Relaxed structures: SnPtSe4

Biaxial strain was applied to SnPtSe4 in the (0001) plane. Positive strain is tensile. The atoms and the rest of the lattice relaxed, so that the only stress is the imposed one.

SnPtSe4 (P-3m1), -0.5% biaxial strain in the (0001) plane, relaxed in rVV10:
{"group": "P-3m1", "cell": {"a": 3.864, "c": 11.222}, "sites": [["Pt", "1b", 0, 0, 0.5], ["Se", "2d", "1/3", "2/3", 0.3845], ["Se", "2d", "1/3", "2/3", 0.854], ["Sn", "1a", 0, 0, 0]]}

SnPtSe4 (P-3m1), -1% biaxial strain in the (0001) plane, relaxed in rVV10:
{"group": "P-3m1", "cell": {"a": 3.844, "c": 11.314}, "sites": [["Pt", "1b", 0, 0, 0.5], ["Se", "2d", "1/3", "2/3", 0.3846], ["Se", "2d", "1/3", "2/3", 0.8546], ["Sn", "1a", 0, 0, 0]]}

SnPtSe4 (P-3m1), -1.5% biaxial strain in the (0001) plane, relaxed in rVV10:
{"group": "P-3m1", "cell": {"a": 3.825, "c": 11.406}, "sites": [["Pt", "1b", 0, 0, 0.5], ["Se", "2d", "1/3", "2/3", 0.3846], ["Se", "2d", "1/3", "2/3", 0.8553], ["Sn", "1a", 0, 0, 0]]}

SnPtSe4 (P-3m1), -1.5% biaxial strain in the (0001) plane, other dimensions held, relaxed in rVV10:
{"group": "P-3m1", "cell": {"a": 3.825, "c": 11.132}, "sites": [["Pt", "1b", 0, 0, 0.5], ["Se", "2d", "1/3", "2/3", 0.3823], ["Se", "2d", "1/3", "2/3", 0.8523], ["Sn", "1a", 0, 0, 0]]}
